Relaxed structures: HfNb4CN4

In HfNb4CN4, every Nb atom was replaced by V, Zr or Ta. Each began in the structure of HfNb4CN4, and the atoms and the lattice relaxed within its symmetry.

HfNb4CN4 (R3m), unstable to distortion according to a learned potential, relaxed in r2SCAN (VASP):
{"group": "R3m", "cell": {"a": 3.152, "c": 38.462}, "sites": [["C", "3a", 0, 0, 0.7993], ["Hf", "3a", 0, 0, 0.9012], ["N", "3a", 0, 0, 0.0005], ["N", "3a", 0, 0, 0.2013], ["N", "3a", 0, 0, 0.3988], ["N", "3a", 0, 0, 0.6001], ["Nb", "3a", 0, 0, 0.1015], ["Nb", "3a", 0, 0, 0.3011], ["Nb", "3a", 0, 0, 0.4974], ["Nb", "3a", 0, 0, 0.6988]]}

HfZr4CN4 (R3m), relaxed in PBEsol (VASP):
{"group": "R3m", "cell": {"a": 3.233, "c": 39.496}, "sites": [["C", "3a", 0, 0, 0.1997], ["Hf", "3a", 0, 0, 0.0992], ["N", "3a", 0, 0, 0.0003], ["N", "3a", 0, 0, 0.4013], ["N", "3a", 0, 0, 0.6013], ["N", "3a", 0, 0, 0.7974], ["Zr", "3a", 0, 0, 0.301], ["Zr", "3a", 0, 0, 0.4998], ["Zr", "3a", 0, 0, 0.7001], ["Zr", "3a", 0, 0, 0.8999]]}

HfTa4CN4 (R3m), unstable to distortion according to a learned potential, relaxed in r2SCAN (VASP):
{"group": "R3m", "cell": {"a": 3.149, "c": 38.292}, "sites": [["C", "3a", 0, 0, 0.2007], ["Hf", "3a", 0, 0, 0.0987], ["N", "3a", 0, 0, 0.3987], ["N", "3a", 0, 0, 0.6014], ["N", "3a", 0, 0, 0.7996], ["N", "3a", 0, 0, 0.9996], ["Ta", "3a", 0, 0, 0.3016], ["Ta", "3a", 0, 0, 0.5026], ["Ta", "3a", 0, 0, 0.699], ["Ta", "3a", 0, 0, 0.8982]]}

HfV4CN4 (R3m), held on the lattice of HfNb4CN4, spin-polarized, relaxed in PBEsol (VASP) (doubtful):
{"group": "R3m", "cell": {"a": 3.128, "c": 38.152}, "sites": [["C", "3a", 0, 0, 0.2021], ["Hf", "3a", 0, 0, 0.1005], ["N", "3a", 0, 0, 0.4021], ["N", "3a", 0, 0, 0.6019], ["N", "3a", 0, 0, 0.802], ["N", "3a", 0, 0, 0.9994], ["V", "3a", 0, 0, 0.2996], ["V", "3a", 0, 0, 0.5065], ["V", "3a", 0, 0, 0.6896], ["V", "3a", 0, 0, 0.8963]]}
